Relaxed structures: Pd

Hydrostatic pressure was applied to Pd. The atoms and the lattice relaxed at each pressure.

Pd (Fm-3m), at 2 GPa, relaxed in AM05 (Quantum ESPRESSO):
{"group": "Fm-3m", "cell": {"a": 3.865}, "sites": [["Pd", "4a", 0, 0, 0]]}

Pd (Fm-3m), at 2 GPa, relaxed in r2SCAN (our DFT code):
{"group": "Fm-3m", "cell": {"a": 3.895}, "sites": [["Pd", "4a", 0, 0, 0]]}

Pd (Fm-3m), at 4 GPa, relaxed in AM05 (Quantum ESPRESSO):
{"group": "Fm-3m", "cell": {"a": 3.853}, "sites": [["Pd", "4a", 0, 0, 0]]}

Pd (Fm-3m), at 4 GPa, relaxed in r2SCAN (our DFT code):
{"group": "Fm-3m", "cell": {"a": 3.882}, "sites": [["Pd", "4a", 0, 0, 0]]}

Pd (Fm-3m), at 6 GPa, relaxed in AM05 (Quantum ESPRESSO):
{"group": "Fm-3m", "cell": {"a": 3.842}, "sites": [["Pd", "4a", 0, 0, 0]]}

Pd (Fm-3m), at 8 GPa, relaxed in AM05 (Quantum ESPRESSO):
{"group": "Fm-3m", "cell": {"a": 3.831}, "sites": [["Pd", "4a", 0, 0, 0]]}

Pd (Fm-3m), at 8 GPa, relaxed in r2SCAN (our DFT code):
{"group": "Fm-3m", "cell": {"a": 3.859}, "sites": [["Pd", "4a", 0, 0, 0]]}
